Relaxed structures: NbMoSSe3

In NbMoSSe3, one S atom in 4 was replaced by P, As or Te. All runs used one cell of 24 atoms, in which the atoms and the lattice relaxed.

NbMoSSe3 (Pmm2), relaxed in r2SCAN+D3(BJ):
{"group": "Pmm2", "cell": {"a": 3.357, "b": 12.676, "c": 5.807}, "sites": [["Mo", "1a", 0, 0, 0.1586], ["Mo", "1d", 0.5, 0.5, 0.3449], ["Nb", "1b", 0, 0.5, 0.8199], ["Nb", "1c", 0.5, 0, 0.676], ["S", "2h", 0.5, 0.378, 0.6631], ["Se", "2g", 0, 0.134, 0.8364], ["Se", "2g", 0, 0.3719, 0.1711], ["Se", "2h", 0.5, 0.1286, 0.3297]]}

NbMoSSe3 (Pmm2), relaxed in rVV10:
{"group": "Pmm2", "cell": {"a": 3.405, "b": 12.789, "c": 5.892}, "sites": [["Mo", "1a", 0, 0, 0.1594], ["Mo", "1d", 0.5, 0.5, 0.3453], ["Nb", "1b", 0, 0.5, 0.8201], ["Nb", "1c", 0.5, 0, 0.6748], ["S", "2h", 0.5, 0.3773, 0.6636], ["Se", "2g", 0, 0.1352, 0.836], ["Se", "2g", 0, 0.3706, 0.1709], ["Se", "2h", 0.5, 0.1302, 0.3298]]}

NbMoSSe3 (Pmm2), relaxed in HSE06+D3(BJ):
{"group": "Pmm2", "cell": {"a": 3.289, "b": 12.194, "c": 5.689}, "sites": [["Mo", "1a", 0, 0, 0.1555], ["Mo", "1d", 0.5, 0.5, 0.3448], ["Nb", "1b", 0, 0.5, 0.8204], ["Nb", "1c", 0.5, 0, 0.6784], ["S", "2h", 0.5, 0.3729, 0.6633], ["Se", "2g", 0, 0.1402, 0.8359], ["Se", "2g", 0, 0.367, 0.1716], ["Se", "2h", 0.5, 0.1331, 0.3298]]}

P substituting for S in NbMoSSe3 (Pmm2), 1 in 4, relaxed in r2SCAN+D3(BJ):
24
Lattice="-3.3676 -0.0103 -5.8132 3.3676 -0.0103 -5.8132 0 -12.5991 -0.022" pbc="T T T"
Mo 0 -0.023 -10.702
Se -0.007 -7.927 -10.641
Se -0.005 -4.704 -10.637
S -1.684 -7.879 -7.798
S 1.684 -7.894 -7.783
S -1.684 -4.75 -7.778
P 1.684 -4.746 -7.781
Nb 1.684 -12.607 -7.726
Nb -1.684 -0.017 -7.697
Nb 0.007 -6.302 -6.904
Se -0.001 -10.918 -6.788
Se 0.005 -1.709 -6.765
Mo 0 -0.012 -4.889
Se 0.007 -7.916 -4.828
Se 0.005 -4.694 -4.824
Se -1.684 -10.979 -3.925
Se 1.684 -10.984 -3.923
Se -1.684 -1.64 -3.89
Se 1.684 -1.637 -3.896
Mo -1.684 -6.297 -3.779
Mo 1.684 -6.306 -3.789
Nb -0.007 -6.291 -1.09
Se 0.001 -10.908 -0.975
Se -0.005 -1.699 -0.951

P substituting for S in NbMoSSe3 (Pmm2), 1 in 4, relaxed in rVV10:
24
Lattice="-3.4159 -0.0116 -5.9001 3.4159 -0.0116 -5.9001 0 -12.7161 -0.0249" pbc="T T T"
Se -0.007 -8.017 -10.807
Se -0.006 -4.734 -10.803
Mo 0.001 -0.025 -10.849
S -1.708 -7.962 -7.917
S 1.708 -7.971 -7.902
S -1.708 -4.787 -7.898
P 1.708 -4.789 -7.9
Nb 1.708 -12.725 -7.849
Nb -1.708 -0.019 -7.819
Nb 0.004 -6.362 -7.01
Se -0.001 -11.008 -6.89
Se 0.005 -1.738 -6.863
Se 0.007 -8.006 -4.907
Se 0.006 -4.722 -4.903
Mo -0.001 -0.014 -4.949
Se -1.708 -11.061 -3.983
Se 1.708 -11.067 -3.981
Se 1.708 -1.675 -3.95
Se -1.708 -1.678 -3.944
Mo -1.708 -6.355 -3.843
Mo 1.708 -6.366 -3.848
Nb -0.004 -6.35 -1.11
Se 0.001 -10.997 -0.99
Se -0.005 -1.727 -0.963

P substituting for S in NbMoSSe3 (Pmm2), 1 in 4, relaxed in HSE06+D3(BJ):
24
Lattice="-3.3009 -0.0166 -5.6887 3.3009 -0.0166 -5.6887 0 -12.1137 -0.036" pbc="T T T"
Mo -0.003 -0.04 -10.492
Se -0.005 -7.688 -10.417
Se -0.003 -4.475 -10.414
Nb 1.65 -12.131 -7.573
S 1.65 -7.659 -7.62
S -1.65 -7.64 -7.632
S -1.65 -4.513 -7.619
P 1.65 -4.485 -7.62
Nb -1.65 -0.029 -7.505
Nb 0.012 -6.062 -6.764
Se -0.001 -10.433 -6.662
Se 0.008 -1.731 -6.625
Mo 0.003 -0.024 -4.803
Se 0.005 -7.672 -4.728
Se 0.003 -4.458 -4.725
Se -1.65 -10.509 -3.858
Se 1.65 -10.521 -3.855
Se -1.65 -1.646 -3.803
Se 1.65 -1.635 -3.811
Mo -1.65 -6.057 -3.698
Mo 1.65 -6.065 -3.718
Nb -0.012 -6.045 -1.076
Se 0.001 -10.416 -0.973
Se -0.008 -1.715 -0.936

As substituting for S in NbMoSSe3 (Pmm2), 1 in 4, relaxed in r2SCAN+D3(BJ):
24
Lattice="-3.3704 -0.0197 -5.8174 3.3704 -0.0197 -5.8174 0 -12.6318 -0.0425" pbc="T T T"
Se -0.001 -7.981 -10.668
Se -0.001 -4.76 -10.67
Mo -0.003 -0.036 -10.696
S -1.685 -7.917 -7.815
S 1.685 -7.919 -7.803
S -1.685 -4.806 -7.808
As 1.685 -4.612 -7.809
Nb -1.685 -12.655 -7.742
Nb 1.685 -12.648 -7.742
Nb 0.008 -6.356 -6.926
Se -0.001 -10.96 -6.805
Se 0.003 -1.71 -6.756
Se 0.001 -7.961 -4.85
Se 0.001 -4.74 -4.853
Mo 0.003 -0.017 -4.878
Se -1.685 -11.016 -3.941
Se 1.685 -11.016 -3.94
Se -1.685 -1.64 -3.881
Se 1.685 -1.643 -3.886
Mo -1.685 -6.347 -3.804
Mo 1.685 -6.347 -3.82
Nb -0.008 -6.336 -1.109
Se 0.001 -10.94 -0.987
Se -0.003 -1.691 -0.939

As substituting for S in NbMoSSe3 (Pmm2), 1 in 4, relaxed in rVV10:
24
Lattice="-3.4158 -0.0115 -5.9011 3.4158 -0.0115 -5.9011 0 -12.7731 -0.0248" pbc="T T T"
Mo -0.004 -12.791 -10.864
Se 0.002 -8.075 -10.809
Se -0.002 -4.787 -10.814
Nb -1.708 -12.782 -7.859
Nb 1.708 -12.774 -7.854
S -1.708 -8.002 -7.908
S 1.708 -8.005 -7.901
S -1.708 -4.854 -7.903
As 1.708 -4.62 -7.905
Nb 0.012 -6.428 -7.007
Se -0.001 -11.063 -6.888
Se 0.003 -1.723 -6.861
Mo 0.004 -12.78 -4.963
Se -0.002 -8.064 -4.908
Se 0.002 -4.776 -4.913
Se -1.708 -11.109 -3.983
Se 1.708 -11.106 -3.983
Mo 1.708 -6.418 -3.866
Se -1.708 -1.67 -3.945
Se 1.708 -1.677 -3.949
Mo -1.708 -6.414 -3.839
Nb -0.012 -6.417 -1.106
Se 0.001 -11.051 -0.986
Se -0.003 -1.712 -0.96

As substituting for S in NbMoSSe3 (Pmm2), 1 in 4, relaxed in HSE06+D3(BJ):
24
Lattice="-3.3007 -0.028 -5.6911 3.3007 -0.028 -5.6911 0 -12.1685 -0.0611" pbc="T T T"
Mo -0.008 -0.055 -10.48
Se 0.003 -7.761 -10.443
Se 0.002 -4.544 -10.45
S -1.65 -7.691 -7.652
S -1.65 -4.586 -7.651
As 1.65 -4.375 -7.652
Nb -1.65 -12.203 -7.569
Nb 1.65 -12.193 -7.583
S 1.65 -7.711 -7.641
Nb 0.017 -6.133 -6.787
Se -0.001 -10.495 -6.679
Se 0.005 -1.733 -6.611
Se -0.003 -7.733 -4.752
Se -0.002 -4.516 -4.759
Mo 0.008 -0.027 -4.789
Se -1.65 -10.567 -3.876
Se 1.65 -10.57 -3.875
Mo 1.65 -6.12 -3.757
Se -1.65 -1.642 -3.788
Se 1.65 -1.643 -3.796
Mo -1.65 -6.121 -3.725
Nb -0.017 -6.105 -1.096
Se 0.001 -10.467 -0.988
Se -0.005 -1.705 -0.92

Te substituting for S in NbMoSSe3 (Pmm2), 1 in 4, relaxed in r2SCAN+D3(BJ):
24
Lattice="-3.3781 0.0038 -5.8453 3.3781 0.0038 -5.8453 0 -12.8673 0.0084" pbc="T T T"
Mo -0.013 -12.813 -10.73
Se -0.024 -8.138 -10.686
Se -0.02 -4.884 -10.702
S -1.689 -8.094 -7.828
S 1.689 -7.938 -7.824
S -1.689 -4.933 -7.813
Te 1.689 -4.6 -7.831
Nb -1.689 -12.819 -7.732
Nb 1.689 -12.821 -7.737
Nb -0.081 -6.524 -6.882
Se 0.002 -11.136 -6.781
Se -0.003 -1.633 -6.785
Mo 0.013 -12.817 -4.884
Se 0.02 -4.888 -4.857
Se 0.024 -8.141 -4.841
Se -1.689 -11.192 -3.901
Se 1.689 -11.187 -3.898
Mo -1.689 -6.51 -3.918
Se -1.689 -1.575 -3.917
Se 1.689 -1.589 -3.908
Mo 1.689 -6.515 -3.802
Nb 0.081 -6.528 -1.037
Se -0.002 -11.14 -0.936
Se 0.003 -1.636 -0.94

Te substituting for S in NbMoSSe3 (Pmm2), 1 in 4, relaxed in rVV10:
24
Lattice="-3.4264 0.0026 -5.9302 3.4264 0.0026 -5.9302 0 -12.9862 0.0057" pbc="T T T"
Mo -0.016 -12.936 -10.882
Se -0.015 -4.914 -10.86
Se -0.02 -8.229 -10.846
Nb -1.713 -12.941 -7.862
Nb 1.713 -12.945 -7.857
S -1.713 -8.17 -7.941
S 1.713 -8.026 -7.934
S -1.713 -4.978 -7.926
Te 1.713 -4.616 -7.94
Nb -0.071 -6.585 -6.984
Se 0.001 -11.229 -6.886
Se -0.004 -1.664 -6.885
Mo 0.016 -12.939 -4.952
Se 0.02 -8.232 -4.916
Se 0.015 -4.917 -4.93
Se -1.713 -11.281 -3.962
Se 1.713 -11.27 -3.958
Mo -1.713 -6.572 -3.961
Se -1.713 -1.61 -3.976
Se 1.713 -1.634 -3.965
Mo 1.713 -6.573 -3.859
Nb 0.071 -6.588 -1.054
Se -0.001 -11.231 -0.955
Se 0.004 -1.667 -0.955

Te substituting for S in NbMoSSe3 (Pmm2), 1 in 4, relaxed in HSE06+D3(BJ):
24
Lattice="-3.3037 -0.0025 -5.721 3.3037 -0.0025 -5.721 0 -12.3753 -0.0054" pbc="T T T"
Mo -0.028 -12.343 -10.527
Se -0.032 -7.887 -10.462
Se -0.025 -4.637 -10.479
S -1.652 -7.86 -7.664
S 1.652 -7.707 -7.664
Te 1.652 -4.377 -7.674
Nb 1.652 -12.348 -7.613
S -1.652 -4.663 -7.645
Nb -1.652 -12.345 -7.539
Se 0.006 -10.648 -6.657
Nb -0.09 -6.275 -6.744
Se 0 -1.66 -6.642
Mo 0.028 -12.34 -4.806
Se 0.025 -4.634 -4.758
Se 0.032 -7.885 -4.741
Se -1.652 -10.71 -3.838
Se 1.652 -10.721 -3.829
Mo -1.652 -6.258 -3.848
Se -1.652 -1.592 -3.839
Se 1.652 -1.592 -3.821
Mo 1.652 -6.258 -3.713
Nb 0.09 -6.273 -1.023
Se -0.006 -10.646 -0.936
Se 0 -1.657 -0.921
